Crystal record: PbGa4Te7 (P-3m1)

PbGa4Te7 was built from GeGa4Te7 (P-3m1; itself made from GeBi4Te7 by substitution) by replacing Ge by Pb.

Method
PBE+D3(BJ): plane-wave DFT (VASP), gave the structure
r2SCAN+D3(BJ): meta-GGA DFT (VASP), at the PBE+D3(BJ) geometry

Computing times, on virtual CPUs of a shared server
Method | k-points | One run
PBE+D3(BJ) (VASP) | 9×9×2 | 3.7 min on 4 CPUs
r2SCAN+D3(BJ) (VASP) | 9×9×2 | 23 min on 4 CPUs
One run is the wall time to compute the 12-atom cell from scratch, at fixed geometry with those k-points, plus any analysis of its bands, orbitals and charges, which differs between methods.

A machine-learned potential finds that this structure, once disturbed, distorts and gains at least 12 meV per atom. The density of states is a broadened average over interpolated bands, and can be 20% or more from the value at the Fermi level itself. The k-mesh alone can make changes of about 3% in the density of states, so its trend here is hardly resolved.

Structure
The crystal is trigonal (P-3m1). Its primitive cell in extended XYZ format, in Å:
12
Lattice="4.1306 0 0 -2.0653 3.5772 0 0 0 21.8469" pbc="T T T"
Ga 0 2.385 17.966
Ga 2.065 1.192 9.162
Ga 0 2.385 12.685
Ga 2.065 1.192 3.881
Pb 0 0 0
Te 2.065 1.192 19.732
Te 0 0 10.923
Te 0 0 16.55
Te 0 0 5.297
Te 0 2.385 2.115
Te 0 2.385 7.739
Te 2.065 1.192 14.108

Properties
Method | Formation energy (eV/atom) | Volume per atom (Å³) | Density of states within 0.4 eV of E_F (states/eV per atom)
PBE+D3(BJ) | −0.195 | 26.90 | 0.42
r2SCAN+D3(BJ) | n/a | n/a | 0.36

It has no band gap in PBE+D3(BJ), and the states at the Fermi level are mainly Te p.